Relaxed structures: Ru3AlCo3

A uniaxial stress strained Ru3AlCo3 along [0001]. Positive strain is tensile. The atoms and the rest of the lattice relaxed, so that the only stress is the imposed one.

Ru3AlCo3 (R3m), -1.2% uniaxial strain along [0001], spin-polarized, not the ground state, relaxed in PBEsol:
{"group": "R3m", "cell": {"a": 2.639, "c": 42.437}, "sites": [["Al", "3a", 0, 0, 0.8567], ["Co", "3a", 0, 0, 0.2865], ["Co", "3a", 0, 0, 0.4267], ["Co", "3a", 0, 0, 0.7156], ["Ru", "3a", 0, 0, 0.001], ["Ru", "3a", 0, 0, 0.1407], ["Ru", "3a", 0, 0, 0.5729]]}

Ru3AlCo3 (R3m), -1.2% uniaxial strain along [0001], spin-polarized, not the ground state, relaxed in r2SCAN (doubtful):
{"group": "R3m", "cell": {"a": 2.683, "c": 43.048}, "sites": [["Al", "3a", 0, 0, 0.8566], ["Co", "3a", 0, 0, 0.2858], ["Co", "3a", 0, 0, 0.4274], ["Co", "3a", 0, 0, 0.7158], ["Ru", "3a", 0, 0, 0.001], ["Ru", "3a", 0, 0, 0.1418], ["Ru", "3a", 0, 0, 0.5715]]}

Ru3AlCo3 (R3m), -2.4% uniaxial strain along [0001], spin-polarized, not the ground state, relaxed in PBEsol:
{"group": "R3m", "cell": {"a": 2.647, "c": 41.922}, "sites": [["Al", "3a", 0, 0, 0.1434], ["Co", "3a", 0, 0, 0.2843], ["Co", "3a", 0, 0, 0.5734], ["Co", "3a", 0, 0, 0.7135], ["Ru", "3a", 0, 0, 0.4271], ["Ru", "3a", 0, 0, 0.8594], ["Ru", "3a", 0, 0, 0.9989]]}

Ru3AlCo3 (R3m), -2.4% uniaxial strain along [0001], spin-polarized, not the ground state, relaxed in r2SCAN (doubtful):
{"group": "R3m", "cell": {"a": 2.69, "c": 42.525}, "sites": [["Al", "3a", 0, 0, 0.8566], ["Co", "3a", 0, 0, 0.2859], ["Co", "3a", 0, 0, 0.4273], ["Co", "3a", 0, 0, 0.7159], ["Ru", "3a", 0, 0, 0.001], ["Ru", "3a", 0, 0, 0.1417], ["Ru", "3a", 0, 0, 0.5716]]}

Ru3AlCo3 (R3m), -3.6% uniaxial strain along [0001], spin-polarized, not the ground state, relaxed in PBEsol:
{"group": "R3m", "cell": {"a": 2.657, "c": 41.406}, "sites": [["Al", "3a", 0, 0, 0.1434], ["Co", "3a", 0, 0, 0.2843], ["Co", "3a", 0, 0, 0.5734], ["Co", "3a", 0, 0, 0.7134], ["Ru", "3a", 0, 0, 0.4272], ["Ru", "3a", 0, 0, 0.8594], ["Ru", "3a", 0, 0, 0.9988]]}

Ru3AlCo3 (R3m), -3.6% uniaxial strain along [0001], spin-polarized, not the ground state, relaxed in r2SCAN (doubtful):
{"group": "R3m", "cell": {"a": 2.698, "c": 42.002}, "sites": [["Al", "3a", 0, 0, 0.8566], ["Co", "3a", 0, 0, 0.286], ["Co", "3a", 0, 0, 0.4271], ["Co", "3a", 0, 0, 0.716], ["Ru", "3a", 0, 0, 0.0011], ["Ru", "3a", 0, 0, 0.1415], ["Ru", "3a", 0, 0, 0.5717]]}

Ru3AlCo3 (R3m), -3.6% uniaxial strain along [0001], other dimensions held, spin-polarized, not the ground state, relaxed in PBEsol:
{"group": "R3m", "cell": {"a": 2.631, "c": 41.406}, "sites": [["Al", "3a", 0, 0, 0.1434], ["Co", "3a", 0, 0, 0.2843], ["Co", "3a", 0, 0, 0.5734], ["Co", "3a", 0, 0, 0.7135], ["Ru", "3a", 0, 0, 0.4272], ["Ru", "3a", 0, 0, 0.8594], ["Ru", "3a", 0, 0, 0.9989]]}

Ru3AlCo3 (R3m), -3.6% uniaxial strain along [0001], other dimensions held, spin-polarized, not the ground state, relaxed in r2SCAN (doubtful):
{"group": "R3m", "cell": {"a": 2.675, "c": 42.002}, "sites": [["Al", "3a", 0, 0, 0.8566], ["Co", "3a", 0, 0, 0.286], ["Co", "3a", 0, 0, 0.4271], ["Co", "3a", 0, 0, 0.7159], ["Ru", "3a", 0, 0, 0.0011], ["Ru", "3a", 0, 0, 0.1415], ["Ru", "3a", 0, 0, 0.5717]]}
